Relaxed structures: Sc4Mn4Si3Ge

Superlattices of Sc4Mn4Si3Ge and Sc4Fe4Si3Ge were built with (100) interfaces. Each has n planes of Mn and then n of Fe, and n was varied. Indices refer to the conventional cell of the ordered crystal (Pm). Each stands free: its atoms and lattice relaxed, so the two kinds of layer share one in-plane lattice. The two pure crystals are given unstrained, in the same structure.

Sc4Mn2Fe2Si3Ge (Pm), 2 + 2 superlattice, spin-polarized, relaxed in PBEsol:
{"group": "Pm", "cell": {"a": 6.577, "b": 3.594, "c": 7.522, "beta": 90.32}, "sites": [["Fe", "1a", 0.1321, 0, 0.5688], ["Fe", "1b", 0.3654, 0.5, 0.0582], ["Ge", "1b", 0.2269, 0.5, 0.377], ["Mn", "1a", 0.6367, 0, 0.9359], ["Mn", "1b", 0.8596, 0.5, 0.437], ["Sc", "1a", 0.0258, 0, 0.1754], ["Sc", "1a", 0.5319, 0, 0.3219], ["Sc", "1b", 0.473, 0.5, 0.6786], ["Sc", "1b", 0.9729, 0.5, 0.8233], ["Si", "1a", 0.2772, 0, 0.8777], ["Si", "1a", 0.7766, 0, 0.6245], ["Si", "1b", 0.7219, 0.5, 0.1218]]}

Sc4Mn2Fe2Si3Ge (Pm), 4 + 4 superlattice, spin-polarized, relaxed in r2SCAN:
{"group": "Pm", "cell": {"a": 7.702, "b": 3.805, "c": 13.398, "beta": 90.49}, "sites": [["Fe", "1a", 0.0451, 0, 0.6831], ["Fe", "1a", 0.4506, 0, 0.4348], ["Fe", "1b", 0.5569, 0.5, 0.5607], ["Fe", "1b", 0.9488, 0.5, 0.3182], ["Ge", "1a", 0.3689, 0, 0.6186], ["Ge", "1a", 0.3694, 0, 0.1207], ["Mn", "1a", 0.0535, 0, 0.1876], ["Mn", "1a", 0.4425, 0, 0.9293], ["Mn", "1b", 0.563, 0.5, 0.067], ["Mn", "1b", 0.9419, 0.5, 0.8139], ["Sc", "1a", 0.6739, 0, 0.7303], ["Sc", "1a", 0.6795, 0, 0.2384], ["Sc", "1a", 0.8249, 0, 0.4818], ["Sc", "1a", 0.8291, 0, 0.9845], ["Sc", "1b", 0.1704, 0.5, 0.0144], ["Sc", "1b", 0.1742, 0.5, 0.5173], ["Sc", "1b", 0.3212, 0.5, 0.7645], ["Sc", "1b", 0.3273, 0.5, 0.2721], ["Si", "1a", 0.1254, 0, 0.8655], ["Si", "1a", 0.1302, 0, 0.3705], ["Si", "1b", 0.6298, 0.5, 0.8805], ["Si", "1b", 0.63, 0.5, 0.3822], ["Si", "1b", 0.8689, 0.5, 0.6296], ["Si", "1b", 0.8746, 0.5, 0.1345]]}

Sc4Mn2Fe2Si3Ge (Pm), 4 + 4 superlattice, spin-polarized, relaxed in PBEsol:
{"group": "Pm", "cell": {"a": 7.516, "b": 3.601, "c": 13.141, "beta": 90.25}, "sites": [["Fe", "1a", 0.0599, 0, 0.6813], ["Fe", "1a", 0.4356, 0, 0.4292], ["Fe", "1b", 0.5711, 0.5, 0.5666], ["Fe", "1b", 0.9348, 0.5, 0.3195], ["Ge", "1a", 0.3743, 0, 0.1136], ["Ge", "1a", 0.3788, 0, 0.6125], ["Mn", "1a", 0.0575, 0, 0.1838], ["Mn", "1a", 0.4382, 0, 0.9293], ["Mn", "1b", 0.5677, 0.5, 0.0665], ["Mn", "1b", 0.9383, 0.5, 0.817], ["Sc", "1a", 0.6781, 0, 0.2376], ["Sc", "1a", 0.68, 0, 0.7361], ["Sc", "1a", 0.8223, 0, 0.486], ["Sc", "1a", 0.8245, 0, 0.9867], ["Sc", "1b", 0.175, 0.5, 0.0122], ["Sc", "1b", 0.177, 0.5, 0.5132], ["Sc", "1b", 0.3209, 0.5, 0.2667], ["Sc", "1b", 0.3237, 0.5, 0.7656], ["Si", "1a", 0.1187, 0, 0.3619], ["Si", "1a", 0.1233, 0, 0.8603], ["Si", "1b", 0.6211, 0.5, 0.3893], ["Si", "1b", 0.6254, 0.5, 0.8877], ["Si", "1b", 0.8751, 0.5, 0.1396], ["Si", "1b", 0.8786, 0.5, 0.6379]]}

Sc4Fe4Si3Ge (Pm), relaxed in PBEsol:
{"group": "Pm", "cell": {"a": 6.489, "b": 4.039, "c": 6.592, "beta": 90.5}, "sites": [["Fe", "1a", 0.3477, 0, 0.0608], ["Fe", "1a", 0.8506, 0, 0.4326], ["Fe", "1b", 0.1591, 0.5, 0.5612], ["Fe", "1b", 0.6497, 0.5, 0.9452], ["Ge", "1b", 0.7958, 0.5, 0.6101], ["Sc", "1a", 0.0171, 0, 0.809], ["Sc", "1a", 0.5095, 0, 0.693], ["Sc", "1b", 0.484, 0.5, 0.3066], ["Sc", "1b", 0.986, 0.5, 0.1905], ["Si", "1a", 0.2012, 0, 0.39], ["Si", "1a", 0.701, 0, 0.1081], ["Si", "1b", 0.2984, 0.5, 0.8929]]}
